Relaxed structures: Ba3SnN

In Ba3SnN, every Sn atom was replaced by Ge or Pt. Each began in the structure of Ba3SnN, and the atoms and the lattice relaxed within its symmetry.

Ba3SnN (Pm-3m), relaxed in vdW-DF2 (VASP):
{"group": "Pm-3m", "cell": {"a": 5.672}, "sites": [["Ba", "3c", 0, 0.5, 0.5], ["N", "1b", 0.5, 0.5, 0.5], ["Sn", "1a", 0, 0, 0]]}

Ba3SnN (Pm-3m), relaxed in LAK (VASP):
{"group": "Pm-3m", "cell": {"a": 5.613}, "sites": [["Ba", "3c", 0, 0.5, 0.5], ["N", "1b", 0.5, 0.5, 0.5], ["Sn", "1a", 0, 0, 0]]}

Ba3SnN (Pm-3m), relaxed in optB88-vdW (CP2K):
{"group": "Pm-3m", "cell": {"a": 5.561}, "sites": [["Ba", "3c", 0, 0.5, 0.5], ["N", "1b", 0.5, 0.5, 0.5], ["Sn", "1a", 0, 0, 0]]}

Ba3GeN (Pm-3m), unstable to distortion according to a learned potential, relaxed in PBEsol (our DFT code):
{"group": "Pm-3m", "cell": {"a": 5.371}, "sites": [["Ba", "3c", 0, 0.5, 0.5], ["Ge", "1a", 0, 0, 0], ["N", "1b", 0.5, 0.5, 0.5]]}

Ba3GeN (Pm-3m), unstable to distortion according to a learned potential, relaxed in vdW-DF2 (VASP):
{"group": "Pm-3m", "cell": {"a": 5.598}, "sites": [["Ba", "3c", 0, 0.5, 0.5], ["Ge", "1a", 0, 0, 0], ["N", "1b", 0.5, 0.5, 0.5]]}

Ba3GeN (Pm-3m), unstable to distortion according to a learned potential, relaxed in LAK (VASP):
{"group": "Pm-3m", "cell": {"a": 5.519}, "sites": [["Ba", "3c", 0, 0.5, 0.5], ["Ge", "1a", 0, 0, 0], ["N", "1b", 0.5, 0.5, 0.5]]}

Ba3GeN (Pm-3m), unstable to distortion according to a learned potential, relaxed in optB88-vdW (CP2K):
{"group": "Pm-3m", "cell": {"a": 5.484}, "sites": [["Ba", "3c", 0, 0.5, 0.5], ["Ge", "1a", 0, 0, 0], ["N", "1b", 0.5, 0.5, 0.5]]}

Ba3PtN (Pm-3m), unstable to distortion according to a learned potential, relaxed in PBEsol (our DFT code):
{"group": "Pm-3m", "cell": {"a": 5.291}, "sites": [["Ba", "3c", 0, 0.5, 0.5], ["N", "1b", 0.5, 0.5, 0.5], ["Pt", "1a", 0, 0, 0]]}

Ba3PtN (Pm-3m), unstable to distortion according to a learned potential, relaxed in vdW-DF2 (VASP):
{"group": "Pm-3m", "cell": {"a": 5.529}, "sites": [["Ba", "3c", 0, 0.5, 0.5], ["N", "1b", 0.5, 0.5, 0.5], ["Pt", "1a", 0, 0, 0]]}

Ba3PtN (Pm-3m), unstable to distortion according to a learned potential, relaxed in LAK (VASP):
{"group": "Pm-3m", "cell": {"a": 5.466}, "sites": [["Ba", "3c", 0, 0.5, 0.5], ["N", "1b", 0.5, 0.5, 0.5], ["Pt", "1a", 0, 0, 0]]}

Ba3PtN (Pm-3m), unstable to distortion according to a learned potential, relaxed in optB88-vdW (CP2K):
{"group": "Pm-3m", "cell": {"a": 5.404}, "sites": [["Ba", "3c", 0, 0.5, 0.5], ["N", "1b", 0.5, 0.5, 0.5], ["Pt", "1a", 0, 0, 0]]}

Ba3GeN (Pm-3m), held on the lattice of Ba3SnN, relaxed in r2SCAN (our DFT code):
{"group": "Pm-3m", "cell": {"a": 5.535}, "sites": [["Ba", "3c", 0, 0.5, 0.5], ["Ge", "1a", 0, 0, 0], ["N", "1b", 0.5, 0.5, 0.5]]}

Ba3GeN (Pm-3m), held on the lattice of Ba3SnN, relaxed in PBEsol (our DFT code):
{"group": "Pm-3m", "cell": {"a": 5.447}, "sites": [["Ba", "3c", 0, 0.5, 0.5], ["Ge", "1a", 0, 0, 0], ["N", "1b", 0.5, 0.5, 0.5]]}

Ba3GeN (Pm-3m), held on the lattice of Ba3SnN, relaxed in vdW-DF2 (VASP):
{"group": "Pm-3m", "cell": {"a": 5.672}, "sites": [["Ba", "3c", 0, 0.5, 0.5], ["Ge", "1a", 0, 0, 0], ["N", "1b", 0.5, 0.5, 0.5]]}

Ba3GeN (Pm-3m), held on the lattice of Ba3SnN, relaxed in LAK (VASP):
{"group": "Pm-3m", "cell": {"a": 5.614}, "sites": [["Ba", "3c", 0, 0.5, 0.5], ["Ge", "1a", 0, 0, 0], ["N", "1b", 0.5, 0.5, 0.5]]}

Ba3GeN (Pm-3m), held on the lattice of Ba3SnN, relaxed in optB88-vdW (CP2K):
{"group": "Pm-3m", "cell": {"a": 5.561}, "sites": [["Ba", "3c", 0, 0.5, 0.5], ["Ge", "1a", 0, 0, 0], ["N", "1b", 0.5, 0.5, 0.5]]}
